Relaxed structures: Cs3RbCl4

In Cs3RbCl4, every Cl atom was replaced by F, Br or I. Each began in the structure of Cs3RbCl4, and the atoms and the lattice relaxed within its symmetry.

Cs3RbCl4 (Im-3m), relaxed in LDA (GPAW):
{"group": "Im-3m", "cell": {"a": 7.857}, "sites": [["Cl", "8c", 0.25, 0.25, 0.25], ["Cs", "6b", 0, 0, 0.5], ["Rb", "2a", 0, 0, 0]]}

Cs3RbCl4 (Im-3m), relaxed in SCAN (VASP):
{"group": "Im-3m", "cell": {"a": 8.16}, "sites": [["Cl", "8c", 0.25, 0.25, 0.25], ["Cs", "6b", 0, 0, 0.5], ["Rb", "2a", 0, 0, 0]]}

Cs3RbCl4 (Im-3m), relaxed in rev-vdW-DF2 (CP2K):
{"group": "Im-3m", "cell": {"a": 8.143}, "sites": [["Cl", "8c", 0.25, 0.25, 0.25], ["Cs", "6b", 0, 0, 0.5], ["Rb", "2a", 0, 0, 0]]}

Cs3RbF4 (Im-3m), unstable to distortion according to a learned potential, relaxed in SCAN (VASP):
{"group": "Im-3m", "cell": {"a": 7.135}, "sites": [["Cs", "6b", 0, 0, 0.5], ["F", "8c", 0.25, 0.25, 0.25], ["Rb", "2a", 0, 0, 0]]}

Cs3RbF4 (Im-3m), unstable to distortion according to a learned potential, relaxed in rev-vdW-DF2 (CP2K):
{"group": "Im-3m", "cell": {"a": 7.181}, "sites": [["Cs", "6b", 0, 0, 0.5], ["F", "8c", 0.25, 0.25, 0.25], ["Rb", "2a", 0, 0, 0]]}

Cs3RbBr4 (Im-3m), relaxed in SCAN (VASP):
{"group": "Im-3m", "cell": {"a": 8.534}, "sites": [["Br", "8c", 0.25, 0.25, 0.25], ["Cs", "6b", 0, 0, 0.5], ["Rb", "2a", 0, 0, 0]]}

Cs3RbBr4 (Im-3m), relaxed in rev-vdW-DF2 (CP2K):
{"group": "Im-3m", "cell": {"a": 8.518}, "sites": [["Br", "8c", 0.25, 0.25, 0.25], ["Cs", "6b", 0, 0, 0.5], ["Rb", "2a", 0, 0, 0]]}

Cs3RbI4 (Im-3m), relaxed in LDA (GPAW):
{"group": "Im-3m", "cell": {"a": 8.746}, "sites": [["Cs", "6b", 0, 0, 0.5], ["I", "8c", 0.25, 0.25, 0.25], ["Rb", "2a", 0, 0, 0]]}

Cs3RbI4 (Im-3m), relaxed in SCAN (VASP):
{"group": "Im-3m", "cell": {"a": 9.114}, "sites": [["Cs", "6b", 0, 0, 0.5], ["I", "8c", 0.25, 0.25, 0.25], ["Rb", "2a", 0, 0, 0]]}

Cs3RbI4 (Im-3m), relaxed in rev-vdW-DF2 (CP2K):
{"group": "Im-3m", "cell": {"a": 9.065}, "sites": [["Cs", "6b", 0, 0, 0.5], ["I", "8c", 0.25, 0.25, 0.25], ["Rb", "2a", 0, 0, 0]]}

Cs3RbBr4 (Im-3m), held on the lattice of Cs3RbCl4, relaxed in PBEsol (VASP):
{"group": "Im-3m", "cell": {"a": 8.07}, "sites": [["Br", "8c", 0.25, 0.25, 0.25], ["Cs", "6b", 0, 0, 0.5], ["Rb", "2a", 0, 0, 0]]}

Cs3RbBr4 (Im-3m), held on the lattice of Cs3RbCl4, relaxed in SCAN (VASP):
{"group": "Im-3m", "cell": {"a": 8.16}, "sites": [["Br", "8c", 0.25, 0.25, 0.25], ["Cs", "6b", 0, 0, 0.5], ["Rb", "2a", 0, 0, 0]]}

Cs3RbBr4 (Im-3m), held on the lattice of Cs3RbCl4, relaxed in rev-vdW-DF2 (CP2K):
{"group": "Im-3m", "cell": {"a": 8.143}, "sites": [["Br", "8c", 0.25, 0.25, 0.25], ["Cs", "6b", 0, 0, 0.5], ["Rb", "2a", 0, 0, 0]]}
